TiSiN (I41md)

The starting structure is that of Ti2N (I4_1/amd), with half of the Ti replaced by Si in one ordered arrangement.

PBE: plane-wave DFT (VASP), gave the structure
MACE-MPA-0: machine-learned potential, relaxed for itself
r2SCAN: meta-GGA DFT (VASP), relaxed for itself

Computing times, on virtual CPUs of a shared server
Method | k-points | One run
PBE (VASP) | 13×13×13 | 2.9 min on 4 CPUs
r2SCAN (VASP) | 13×13×13 | 4 min on 8 CPUs
MACE-MPA-0 | n/a | under 1 s on 1 CPU
One run is the wall time to compute the 6-atom cell from scratch, at fixed geometry with those k-points, plus any analysis of its bands, orbitals and charges, which differs between methods.

A machine-learned potential finds that this structure, once disturbed, distorts and gains at least 12 meV per atom. The density of states is a broadened average over interpolated bands, and can be 20% or more from the value at the Fermi level itself. Bulk TiSiN was computed with parallel spins. At its relaxed geometry under PBE, the lower of two antiparallel starts ends within 15 meV per magnetic atom, so the true order is left open.

The crystal is tetragonal (I41md). Its primitive cell in extended XYZ format, in Å:
6
Lattice="2.1193 -2.1193 3.8143 -2.1193 2.1193 3.8143 -2.1193 -2.1193 -3.8143" pbc="T T T"
N 0 -2.119 0.071
N 0 0 5.793
Si 0 -2.119 1.954
Si 0 0 0.047
Ti -2.119 0 1.79
Ti 0 0 3.697

Formation energy (eV/atom): PBE gives −0.487, MACE-MPA-0 gives −0.587
Spin moment per atom (μB): PBE gives 0.18, r2SCAN gives 0.30
Volume per atom (Å³): PBE gives 11.42, MACE-MPA-0 gives 11.39
Density of states at E_F (states/eV per atom): PBE gives 0.63, r2SCAN gives 0.27

It has no band gap in PBE, and the states at the Fermi level are mainly Ti d.

At 0 K, MACE-MPA-0 finds it unstable, with imaginary vibration at the zone centre (down to 341i cm⁻¹).